Relaxed structures: AlBN2

Shear strain was applied to AlBN2 between [1-100] and [11-20]. The strain is the decrease of the right angle between them, in hundredths of a radian. Only the atoms relaxed in the strained cells.

AlBN2 (P3m1), +0.75% shear strain between [1-100] and [11-20], relaxed in PBE (VASP):
4
Lattice="2.4911 1.4444 0 -2.4803 1.4258 0 0 0 4.6823" pbc="T T T"
B 0.834 1.442 0.08
N 0.834 1.435 1.603
Al 0 0.002 2.329
N 0.01 2.866 4.228

AlBN2 (P3m1), +1.5% shear strain between [1-100] and [11-20], relaxed in PBE (VASP):
4
Lattice="2.4964 1.4537 0 -2.4749 1.4165 0 0 0 4.6823" pbc="T T T"
B 0.84 1.45 0.081
N 0.84 1.436 1.603
Al 0 0.005 2.329
N 0.02 2.863 4.228

AlBN2 (P3m1), +2.25% shear strain between [1-100] and [11-20], relaxed in PBE (VASP):
4
Lattice="2.5018 1.4631 0 -2.4695 1.4071 0 0 0 4.6823" pbc="T T T"
B 0.847 1.457 0.081
N 0.845 1.436 1.603
Al 0 0.008 2.329
N 0.03 2.858 4.228
